Ce2SeH4 (R-3m)

This crystal was built from La2TeH4 (R-3m) by replacing Te by Se, then replacing La by Ce.

Structure relaxed by PBEsol in the program VASP. Also run on that structure: MGGAC (VASP). Relaxed separately: the machine-learned potential MACE-MPA-0 and r2SCAN (VASP).

Computing times, on virtual CPUs of a shared AMD EPYC server
Method | k-points | One run
PBEsol (VASP) | 10×10×10 | 2.6 min on 4 CPUs
r2SCAN (VASP) | 10×10×10 | 2.8 min on 16 CPUs
MGGAC (VASP) | 10×10×10 | 5.6 min on 4 CPUs
HSE06 (VASP) | 6×6×6 | 65 min on 16 CPUs
MACE-MPA-0 | n/a | under 1 s on 1 CPU
One run is the wall time to compute the 7-atom cell from scratch, at fixed geometry with those k-points, plus any analysis of its bands, orbitals and charges, which differs between methods.

PBEsol: Without U the 4f levels lie too near the Fermi level. r2SCAN: Without U the 4f levels lie too near the Fermi level. MGGAC: Without U the 4f levels lie too near the Fermi level. MGGAC is a meta-GGA whose exchange comes from a model hole and depends on the kinetic energy density alone. The density of states is a broadened average over interpolated bands, and can be 20% or more from the value at the Fermi level itself. The spins were started parallel, and another order may lie lower.

data_Ce2SeH4
_symmetry_space_group_name_H-M 'R-3m'
_symmetry_Int_Tables_number 166
_cell_length_a 3.875
_cell_length_b 3.875
_cell_length_c 21.748
_cell_angle_alpha 90
_cell_angle_beta 90
_cell_angle_gamma 120
loop_
_atom_site_label
_atom_site_fract_x
_atom_site_fract_y
_atom_site_fract_z
H1 0 0 0.135
H2 0 0 0.4337
Se1 0 0 0
Ce1 0 0 0.2429

At 0 K, MACE-MPA-0 finds no imaginary vibration in a supercell of 28 atoms.

Formation energy (eV/atom): PBEsol gives −0.890, MACE-MPA-0 gives −0.936, r2SCAN gives −1.055
Spin moment per atom (μB): PBEsol gives 0.28, r2SCAN gives 0.29, MGGAC gives 0.29
Volume per atom (Å³): PBEsol gives 13.47, MACE-MPA-0 gives 14.08, r2SCAN gives 14.53
Bulk modulus (GPa): MACE-MPA-0 gives 64
Density of states at E_F (states/eV per atom): PBEsol gives 1.86, r2SCAN gives 0.88, MGGAC gives 1.67

It has no band gap in PBEsol, and the states at the Fermi level are mainly Ce f.